Relaxed structures: Zr2WMoS8

Biaxial strain was applied to Zr2WMoS8 in the (001) plane. Positive strain is tensile. Indices refer to the conventional cell of the ordered crystal (Pm). The atoms and the rest of the lattice relaxed, so that the only stress is the imposed one.

Zr2WMoS8 (Pm), +1% biaxial strain in the (001) plane, relaxed in PBE+D3(BJ) (VASP):
{"group": "Pm", "cell": {"a": 5.917, "b": 3.338, "c": 11.876, "beta": 100.19}, "sites": [["Mo", "1a", 0.5026, 0, 0.5004], ["S", "1a", 0.2689, 0, 0.864], ["S", "1a", 0.3647, 0, 0.1361], ["S", "1a", 0.7701, 0, 0.3643], ["S", "1a", 0.8653, 0, 0.6354], ["S", "1b", 0.3059, 0.5, 0.3705], ["S", "1b", 0.3973, 0.5, 0.6303], ["S", "1b", 0.8053, 0.5, 0.8706], ["S", "1b", 0.897, 0.5, 0.1308], ["W", "1a", 0.0045, 0, 0.0007], ["Zr", "1b", 0.4926, 0.5, 0.0006], ["Zr", "1b", 0.9939, 0.5, 0.5004]]}

Zr2WMoS8 (Pm), +2% biaxial strain in the (001) plane, relaxed in PBE+D3(BJ) (VASP):
{"group": "Pm", "cell": {"a": 5.976, "b": 3.371, "c": 11.819, "beta": 100.32}, "sites": [["Mo", "1a", 0.5023, 0, 0.5005], ["S", "1a", 0.2683, 0, 0.8646], ["S", "1a", 0.3636, 0, 0.1354], ["S", "1a", 0.7693, 0, 0.3647], ["S", "1a", 0.8643, 0, 0.6348], ["S", "1b", 0.3066, 0.5, 0.3707], ["S", "1b", 0.3975, 0.5, 0.6303], ["S", "1b", 0.8066, 0.5, 0.8706], ["S", "1b", 0.898, 0.5, 0.1309], ["W", "1a", 0.0038, 0, 0.0008], ["Zr", "1b", 0.4937, 0.5, 0.0005], ["Zr", "1b", 0.9939, 0.5, 0.5002]]}

Zr2WMoS8 (Pm), +3% biaxial strain in the (001) plane, relaxed in PBE+D3(BJ) (VASP):
{"group": "Pm", "cell": {"a": 6.035, "b": 3.404, "c": 11.758, "beta": 100.46}, "sites": [["Mo", "1a", 0.5022, 0, 0.5007], ["S", "1a", 0.2675, 0, 0.8651], ["S", "1a", 0.3625, 0, 0.1348], ["S", "1a", 0.7686, 0, 0.365], ["S", "1a", 0.8634, 0, 0.6343], ["S", "1b", 0.3074, 0.5, 0.3708], ["S", "1b", 0.3977, 0.5, 0.6303], ["S", "1b", 0.8078, 0.5, 0.8707], ["S", "1b", 0.899, 0.5, 0.1311], ["W", "1a", 0.0034, 0, 0.0009], ["Zr", "1b", 0.4944, 0.5, 0.0003], ["Zr", "1b", 0.994, 0.5, 0.5]]}

Zr2WMoS8 (Pm), +3% biaxial strain in the (001) plane, other dimensions held, relaxed in PBE+D3(BJ) (VASP):
{"group": "Pm", "cell": {"a": 6.035, "b": 3.404, "c": 11.943, "beta": 100.34}, "sites": [["Mo", "1a", 0.5021, 0, 0.5005], ["S", "1a", 0.2682, 0, 0.867], ["S", "1a", 0.3621, 0, 0.1332], ["S", "1a", 0.7694, 0, 0.3669], ["S", "1a", 0.863, 0, 0.6326], ["S", "1b", 0.3077, 0.5, 0.3724], ["S", "1b", 0.3974, 0.5, 0.6284], ["S", "1b", 0.8081, 0.5, 0.8724], ["S", "1b", 0.8985, 0.5, 0.1292], ["W", "1a", 0.0035, 0, 0.0008], ["Zr", "1b", 0.4941, 0.5, 0.0005], ["Zr", "1b", 0.9939, 0.5, 0.5002]]}
